Relaxed structures: Ti3C2Si

Biaxial strain was applied to Ti3C2Si in the (0001) plane. Positive strain is tensile. The atoms and the rest of the lattice relaxed, so that the only stress is the imposed one.

Ti3C2Si (P63/mmc), -1.6% biaxial strain in the (0001) plane, relaxed in PBE (GPAW):
{"group": "P6_3/mmc", "cell": {"a": 3.025, "c": 17.898}, "sites": [["C", "4f", "1/3", "2/3", 0.0721], ["Si", "2b", 0, 0, 0.25], ["Ti", "2a", 0, 0, 0], ["Ti", "4f", "1/3", "2/3", 0.635]]}

Ti3C2Si (P63/mmc), -0.8% biaxial strain in the (0001) plane, relaxed in PBE (GPAW):
{"group": "P6_3/mmc", "cell": {"a": 3.05, "c": 17.816}, "sites": [["C", "4f", "1/3", "2/3", 0.0722], ["Si", "2b", 0, 0, 0.25], ["Ti", "2a", 0, 0, 0], ["Ti", "4f", "1/3", "2/3", 0.6349]]}

Ti3C2Si (P63/mmc), +0.8% biaxial strain in the (0001) plane, relaxed in PBE (GPAW):
{"group": "P6_3/mmc", "cell": {"a": 3.099, "c": 17.655}, "sites": [["C", "4f", "1/3", "2/3", 0.0724], ["Si", "2b", 0, 0, 0.25], ["Ti", "2a", 0, 0, 0], ["Ti", "4f", "1/3", "2/3", 0.6348]]}

Ti3C2Si (P63/mmc), +1.6% biaxial strain in the (0001) plane, relaxed in PBE (GPAW):
{"group": "P6_3/mmc", "cell": {"a": 3.123, "c": 17.575}, "sites": [["C", "4f", "1/3", "2/3", 0.0726], ["Si", "2b", 0, 0, 0.25], ["Ti", "2a", 0, 0, 0], ["Ti", "4f", "1/3", "2/3", 0.6348]]}

Ti3C2Si (P63/mmc), +1.6% biaxial strain in the (0001) plane, other dimensions held, relaxed in PBE (GPAW):
{"group": "P6_3/mmc", "cell": {"a": 3.123, "c": 17.736}, "sites": [["C", "4f", "1/3", "2/3", 0.0724], ["Si", "2b", 0, 0, 0.25], ["Ti", "2a", 0, 0, 0], ["Ti", "4f", "1/3", "2/3", 0.6343]]}
